Relaxed structures: Rb2AgBr7

In Rb2AgBr7, every Rb atom was replaced by K or Cs. Each began in the structure of Rb2AgBr7, and the atoms and the lattice relaxed within its symmetry.

Rb2AgBr7 (I4/mmm), unstable to distortion according to a learned potential, relaxed in MS1 (VASP):
{"group": "I4/mmm", "cell": {"a": 8.139, "c": 11.417}, "sites": [["Ag", "2a", 0, 0, 0], ["Br", "2b", 0, 0, 0.5], ["Br", "4e", 0, 0, 0.2769], ["Br", "8h", 0.2147, 0.2147, 0], ["Rb", "4d", 0, 0.5, 0.25]]}

Rb2AgBr7 (I4/mmm), unstable to distortion according to a learned potential, relaxed in LAK (VASP):
{"group": "I4/mmm", "cell": {"a": 8.086, "c": 11.245}, "sites": [["Ag", "2a", 0, 0, 0], ["Br", "2b", 0, 0, 0.5], ["Br", "4e", 0, 0, 0.2738], ["Br", "8h", 0.2203, 0.2203, 0], ["Rb", "4d", 0, 0.5, 0.25]]}

Rb2AgBr7 (I4/mmm), unstable to distortion according to a learned potential, relaxed in LDA (SIESTA):
{"group": "I4/mmm", "cell": {"a": 7.747, "c": 10.731}, "sites": [["Ag", "2a", 0, 0, 0], ["Br", "2b", 0, 0, 0.5], ["Br", "4e", 0, 0, 0.2623], ["Br", "8h", 0.2278, 0.2278, 0], ["Rb", "4d", 0, 0.5, 0.25]]}

K2AgBr7 (I4/mmm), unstable to distortion according to a learned potential, relaxed in PBEsol (VASP):
{"group": "I4/mmm", "cell": {"a": 7.852, "c": 10.918}, "sites": [["Ag", "2a", 0, 0, 0], ["Br", "2b", 0, 0, 0.5], ["Br", "4e", 0, 0, 0.2674], ["Br", "8h", 0.2231, 0.2231, 0], ["K", "4d", 0, 0.5, 0.25]]}

K2AgBr7 (I4/mmm), unstable to distortion according to a learned potential, relaxed in r2SCAN (VASP):
{"group": "I4/mmm", "cell": {"a": 7.992, "c": 11.103}, "sites": [["Ag", "2a", 0, 0, 0], ["Br", "2b", 0, 0, 0.5], ["Br", "4e", 0, 0, 0.271], ["Br", "8h", 0.2202, 0.2202, 0], ["K", "4d", 0, 0.5, 0.25]]}

K2AgBr7 (I4/mmm), unstable to distortion according to a learned potential, relaxed in MS1 (VASP):
{"group": "I4/mmm", "cell": {"a": 8.089, "c": 11.321}, "sites": [["Ag", "2a", 0, 0, 0], ["Br", "2b", 0, 0, 0.5], ["Br", "4e", 0, 0, 0.2753], ["Br", "8h", 0.216, 0.216, 0], ["K", "4d", 0, 0.5, 0.25]]}

K2AgBr7 (I4/mmm), unstable to distortion according to a learned potential, relaxed in LAK (VASP):
{"group": "I4/mmm", "cell": {"a": 8.067, "c": 11.213}, "sites": [["Ag", "2a", 0, 0, 0], ["Br", "2b", 0, 0, 0.5], ["Br", "4e", 0, 0, 0.2733], ["Br", "8h", 0.2207, 0.2207, 0], ["K", "4d", 0, 0.5, 0.25]]}

K2AgBr7 (I4/mmm), unstable to distortion according to a learned potential, relaxed in LDA (SIESTA):
{"group": "I4/mmm", "cell": {"a": 7.722, "c": 10.699}, "sites": [["Ag", "2a", 0, 0, 0], ["Br", "2b", 0, 0, 0.5], ["Br", "4e", 0, 0, 0.262], ["Br", "8h", 0.2283, 0.2283, 0], ["K", "4d", 0, 0.5, 0.25]]}

Cs2AgBr7 (I4/mmm), relaxed in HSE06 (VASP):
{"group": "I4/mmm", "cell": {"a": 8.187, "c": 11.571}, "sites": [["Ag", "2a", 0, 0, 0], ["Br", "2b", 0, 0, 0.5], ["Br", "4e", 0, 0, 0.2818], ["Br", "8h", 0.2127, 0.2127, 0], ["Cs", "4d", 0, 0.5, 0.25]]}

Cs2AgBr7 (I4/mmm), relaxed in PBEsol (VASP):
{"group": "I4/mmm", "cell": {"a": 7.94, "c": 11.067}, "sites": [["Ag", "2a", 0, 0, 0], ["Br", "2b", 0, 0, 0.5], ["Br", "4e", 0, 0, 0.27], ["Br", "8h", 0.2207, 0.2207, 0], ["Cs", "4d", 0, 0.5, 0.25]]}

Cs2AgBr7 (I4/mmm), relaxed in r2SCAN (VASP):
{"group": "I4/mmm", "cell": {"a": 8.102, "c": 11.282}, "sites": [["Ag", "2a", 0, 0, 0], ["Br", "2b", 0, 0, 0.5], ["Br", "4e", 0, 0, 0.2739], ["Br", "8h", 0.2172, 0.2172, 0], ["Cs", "4d", 0, 0.5, 0.25]]}

Cs2AgBr7 (I4/mmm), relaxed in MS1 (VASP):
{"group": "I4/mmm", "cell": {"a": 8.239, "c": 11.569}, "sites": [["Ag", "2a", 0, 0, 0], ["Br", "2b", 0, 0, 0.5], ["Br", "4e", 0, 0, 0.2794], ["Br", "8h", 0.2121, 0.2121, 0], ["Cs", "4d", 0, 0.5, 0.25]]}

Cs2AgBr7 (I4/mmm), relaxed in LAK (VASP):
{"group": "I4/mmm", "cell": {"a": 8.141, "c": 11.338}, "sites": [["Ag", "2a", 0, 0, 0], ["Br", "2b", 0, 0, 0.5], ["Br", "4e", 0, 0, 0.2752], ["Br", "8h", 0.2189, 0.2189, 0], ["Cs", "4d", 0, 0.5, 0.25]]}

Cs2AgBr7 (I4/mmm), relaxed in LDA (SIESTA):
{"group": "I4/mmm", "cell": {"a": 7.786, "c": 10.801}, "sites": [["Ag", "2a", 0, 0, 0], ["Br", "2b", 0, 0, 0.5], ["Br", "4e", 0, 0, 0.2634], ["Br", "8h", 0.2267, 0.2267, 0], ["Cs", "4d", 0, 0.5, 0.25]]}

Cs2AgBr7 (I4/mmm), held on the lattice of Rb2AgBr7, relaxed in HSE06 (VASP):
{"group": "I4/mmm", "cell": {"a": 8.103, "c": 11.428}, "sites": [["Ag", "2a", 0, 0, 0], ["Br", "2b", 0, 0, 0.5], ["Br", "4e", 0, 0, 0.2794], ["Br", "8h", 0.2149, 0.2149, 0], ["Cs", "4d", 0, 0.5, 0.25]]}

Cs2AgBr7 (I4/mmm), held on the lattice of Rb2AgBr7, relaxed in PBEsol (VASP):
{"group": "I4/mmm", "cell": {"a": 7.884, "c": 10.975}, "sites": [["Ag", "2a", 0, 0, 0], ["Br", "2b", 0, 0, 0.5], ["Br", "4e", 0, 0, 0.2685], ["Br", "8h", 0.2221, 0.2221, 0], ["Cs", "4d", 0, 0.5, 0.25]]}

Cs2AgBr7 (I4/mmm), held on the lattice of Rb2AgBr7, relaxed in r2SCAN (VASP):
{"group": "I4/mmm", "cell": {"a": 8.028, "c": 11.164}, "sites": [["Ag", "2a", 0, 0, 0], ["Br", "2b", 0, 0, 0.5], ["Br", "4e", 0, 0, 0.2721], ["Br", "8h", 0.219, 0.219, 0], ["Cs", "4d", 0, 0.5, 0.25]]}

Cs2AgBr7 (I4/mmm), held on the lattice of Rb2AgBr7, relaxed in MS1 (VASP):
{"group": "I4/mmm", "cell": {"a": 8.142, "c": 11.407}, "sites": [["Ag", "2a", 0, 0, 0], ["Br", "2b", 0, 0, 0.5], ["Br", "4e", 0, 0, 0.2768], ["Br", "8h", 0.2145, 0.2145, 0], ["Cs", "4d", 0, 0.5, 0.25]]}

Cs2AgBr7 (I4/mmm), held on the lattice of Rb2AgBr7, relaxed in LAK (VASP):
{"group": "I4/mmm", "cell": {"a": 8.086, "c": 11.246}, "sites": [["Ag", "2a", 0, 0, 0], ["Br", "2b", 0, 0, 0.5], ["Br", "4e", 0, 0, 0.2739], ["Br", "8h", 0.2201, 0.2201, 0], ["Cs", "4d", 0, 0.5, 0.25]]}

Cs2AgBr7 (I4/mmm), held on the lattice of Rb2AgBr7, relaxed in LDA (SIESTA):
{"group": "I4/mmm", "cell": {"a": 7.742, "c": 10.735}, "sites": [["Ag", "2a", 0, 0, 0], ["Br", "2b", 0, 0, 0.5], ["Br", "4e", 0, 0, 0.2625], ["Br", "8h", 0.2277, 0.2277, 0], ["Cs", "4d", 0, 0.5, 0.25]]}
